Relaxed structures: Hf3SSeTe4

In Hf3SSeTe4, every Hf atom was replaced by Ge or Zr. Each began in the structure of Hf3SSeTe4, and the atoms and the lattice relaxed within its symmetry.

Hf3SSeTe4 (P3m1), relaxed in rVV10 (our DFT code):
{"group": "P3m1", "cell": {"a": 3.906, "c": 19.712}, "sites": [["Hf", "1a", 0, 0, 0.0152], ["Hf", "1a", 0, 0, 0.3307], ["Hf", "1a", 0, 0, 0.6583], ["S", "1b", "1/3", "2/3", 0.0795], ["Se", "1c", "2/3", "1/3", 0.5824], ["Te", "1b", "1/3", "2/3", 0.4233], ["Te", "1b", "1/3", "2/3", 0.7527], ["Te", "1c", "2/3", "1/3", 0.238], ["Te", "1c", "2/3", "1/3", 0.9199]]}

Hf3SSeTe4 (P3m1), relaxed in BEEF-vdW (VASP):
{"group": "P3m1", "cell": {"a": 3.889, "c": 20.883}, "sites": [["Hf", "1a", 0, 0, 0.0123], ["Hf", "1a", 0, 0, 0.3324], ["Hf", "1a", 0, 0, 0.6592], ["S", "1b", "1/3", "2/3", 0.0724], ["Se", "1c", "2/3", "1/3", 0.5882], ["Te", "1b", "1/3", "2/3", 0.4195], ["Te", "1b", "1/3", "2/3", 0.748], ["Te", "1c", "2/3", "1/3", 0.2452], ["Te", "1c", "2/3", "1/3", 0.9227]]}

Hf3SSeTe4 (P3m1), relaxed in rev-vdW-DF2 (CP2K):
{"group": "P3m1", "cell": {"a": 3.87, "c": 19.606}, "sites": [["Hf", "1a", 0, 0, 0.017], ["Hf", "1a", 0, 0, 0.3297], ["Hf", "1a", 0, 0, 0.6575], ["S", "1b", "1/3", "2/3", 0.0809], ["Se", "1c", "2/3", "1/3", 0.5818], ["Te", "1b", "1/3", "2/3", 0.4222], ["Te", "1b", "1/3", "2/3", 0.7517], ["Te", "1c", "2/3", "1/3", 0.2372], ["Te", "1c", "2/3", "1/3", 0.9219]]}

Ge3SSeTe4 (P3m1), relaxed in BEEF-vdW (VASP) (doubtful: it relaxed to a cell whose proportions differ from the given one's by over 8%):
{"group": "P3m1", "cell": {"a": 3.766, "c": 21.611}, "sites": [["Ge", "1a", 0, 0, 0.0252], ["Ge", "1a", 0, 0, 0.3331], ["Ge", "1a", 0, 0, 0.645], ["S", "1b", "1/3", "2/3", 0.0838], ["Se", "1c", "2/3", "1/3", 0.5787], ["Te", "1b", "1/3", "2/3", 0.4176], ["Te", "1b", "1/3", "2/3", 0.7833], ["Te", "1c", "2/3", "1/3", 0.2496], ["Te", "1c", "2/3", "1/3", 0.8837]]}

Ge3SSeTe4 (P3m1), relaxed in rev-vdW-DF2 (CP2K):
{"group": "P3m1", "cell": {"a": 3.786, "c": 19.574}, "sites": [["Ge", "1a", 0, 0, 0.0229], ["Ge", "1a", 0, 0, 0.3293], ["Ge", "1a", 0, 0, 0.6512], ["S", "1b", "1/3", "2/3", 0.089], ["Se", "1c", "2/3", "1/3", 0.577], ["Te", "1b", "1/3", "2/3", 0.4252], ["Te", "1b", "1/3", "2/3", 0.7766], ["Te", "1c", "2/3", "1/3", 0.236], ["Te", "1c", "2/3", "1/3", 0.8928]]}

Zr3SSeTe4 (P3m1), relaxed in BEEF-vdW (VASP):
{"group": "P3m1", "cell": {"a": 3.906, "c": 20.757}, "sites": [["S", "1b", "1/3", "2/3", 0.0734], ["Se", "1c", "2/3", "1/3", 0.5861], ["Te", "1b", "1/3", "2/3", 0.4222], ["Te", "1b", "1/3", "2/3", 0.749], ["Te", "1c", "2/3", "1/3", 0.2442], ["Te", "1c", "2/3", "1/3", 0.9209], ["Zr", "1a", 0, 0, 0.0129], ["Zr", "1a", 0, 0, 0.3333], ["Zr", "1a", 0, 0, 0.658]]}

Zr3SSeTe4 (P3m1), relaxed in rev-vdW-DF2 (CP2K):
{"group": "P3m1", "cell": {"a": 3.878, "c": 19.782}, "sites": [["S", "1b", "1/3", "2/3", 0.0805], ["Se", "1c", "2/3", "1/3", 0.5814], ["Te", "1b", "1/3", "2/3", 0.4238], ["Te", "1b", "1/3", "2/3", 0.7526], ["Te", "1c", "2/3", "1/3", 0.2369], ["Te", "1c", "2/3", "1/3", 0.9204], ["Zr", "1a", 0, 0, 0.0167], ["Zr", "1a", 0, 0, 0.3304], ["Zr", "1a", 0, 0, 0.6573]]}

Ge3SSeTe4 (P3m1), held on the lattice of Hf3SSeTe4, relaxed in rVV10 (our DFT code):
{"group": "P3m1", "cell": {"a": 3.906, "c": 19.712}, "sites": [["Ge", "1a", 0, 0, 0.0259], ["Ge", "1a", 0, 0, 0.3301], ["Ge", "1a", 0, 0, 0.6484], ["S", "1b", "1/3", "2/3", 0.0889], ["Se", "1c", "2/3", "1/3", 0.5767], ["Te", "1b", "1/3", "2/3", 0.4224], ["Te", "1b", "1/3", "2/3", 0.7774], ["Te", "1c", "2/3", "1/3", 0.2405], ["Te", "1c", "2/3", "1/3", 0.8896]]}

Ge3SSeTe4 (P3m1), held on the lattice of Hf3SSeTe4, relaxed in BEEF-vdW (VASP):
{"group": "P3m1", "cell": {"a": 3.889, "c": 20.891}, "sites": [["Ge", "1a", 0, 0, 0.0257], ["Ge", "1a", 0, 0, 0.3333], ["Ge", "1a", 0, 0, 0.6453], ["S", "1b", "1/3", "2/3", 0.0839], ["Se", "1c", "2/3", "1/3", 0.5788], ["Te", "1b", "1/3", "2/3", 0.4169], ["Te", "1b", "1/3", "2/3", 0.7816], ["Te", "1c", "2/3", "1/3", 0.2503], ["Te", "1c", "2/3", "1/3", 0.8841]]}

Ge3SSeTe4 (P3m1), held on the lattice of Hf3SSeTe4, relaxed in r2SCAN+rVV10 (our DFT code) (doubtful: this method may have relaxed the cell to another structure than the given one):
{"group": "P3m1", "cell": {"a": 3.875, "c": 19.691}, "sites": [["Ge", "1a", 0, 0, 0.3264], ["Ge", "1a", 0, 0, 0.6781], ["Ge", "1a", 0, 0, 0.9986], ["S", "1b", "1/3", "2/3", 0.0618], ["Se", "1c", "2/3", "1/3", 0.6066], ["Te", "1b", "1/3", "2/3", 0.4132], ["Te", "1b", "1/3", "2/3", 0.7789], ["Te", "1c", "2/3", "1/3", 0.2401], ["Te", "1c", "2/3", "1/3", 0.8965]]}

Ge3SSeTe4 (P3m1), held on the lattice of Hf3SSeTe4, relaxed in rev-vdW-DF2 (CP2K):
{"group": "P3m1", "cell": {"a": 3.87, "c": 19.606}, "sites": [["Ge", "1a", 0, 0, 0.0238], ["Ge", "1a", 0, 0, 0.3287], ["Ge", "1a", 0, 0, 0.6514], ["S", "1b", "1/3", "2/3", 0.0883], ["Se", "1c", "2/3", "1/3", 0.5786], ["Te", "1b", "1/3", "2/3", 0.4216], ["Te", "1b", "1/3", "2/3", 0.7775], ["Te", "1c", "2/3", "1/3", 0.238], ["Te", "1c", "2/3", "1/3", 0.892]]}
